Relaxed structures: ZrMnSn2

In ZrMnSn2, the spins of the Mn atoms were started parallel, alternating in sign from one plane of Mn to the next, or absent. Indices refer to the conventional cell of the ordered crystal (Pmm2). On the hexagonal axes of the simpler crystal in which Mn and Zr aren't told apart, (001) is of the type {10-10}, (010) is of the type {0001} and (100) is of the type {11-20}. The atoms, the lattice and the sizes of the moments relaxed in each state.

ZrMnSn2 (Pmm2), spins alternating (001) planes, relaxed in PBEsol (VASP):
{"group": "Pmm2", "cell": {"a": 3.3, "b": 4.389, "c": 5.578}, "sites": [["Mn", "1c", 0.5, 0, 0.5089], ["Sn", "1b", 0, 0.5, 0.6455], ["Sn", "1d", 0.5, 0.5, 0.1842], ["Zr", "1a", 0, 0, 0.9948]]}

ZrMnSn2 (Pmm2), spins alternating (010) planes, relaxed in PBEsol (VASP):
{"group": "Pmm2", "cell": {"a": 3.18, "b": 4.427, "c": 5.709}, "sites": [["Mn", "1c", 0.5, 0, 0.499], ["Sn", "1b", 0, 0.5, 0.3472], ["Sn", "1d", 0.5, 0.5, 0.8081], ["Zr", "1a", 0, 0, 0.0123]]}

ZrMnSn2 (Pmm2), spins alternating (100) planes, relaxed in PBEsol (VASP):
{"group": "Pmm2", "cell": {"a": 3.25, "b": 4.363, "c": 5.731}, "sites": [["Mn", "1c", 0.5, 0, 0.5095], ["Sn", "1b", 0, 0.5, 0.6493], ["Sn", "1d", 0.5, 0.5, 0.1867], ["Zr", "1a", 0, 0, 0.9879]]}

ZrMnSn2 (Pmm2), no spin, relaxed in PBEsol (VASP):
{"group": "Pmm2", "cell": {"a": 3.279, "b": 4.29, "c": 5.441}, "sites": [["Mn", "1c", 0.5, 0, 0.5127], ["Sn", "1b", 0, 0.5, 0.6387], ["Sn", "1d", 0.5, 0.5, 0.1921], ["Zr", "1a", 0, 0, 0.9899]]}
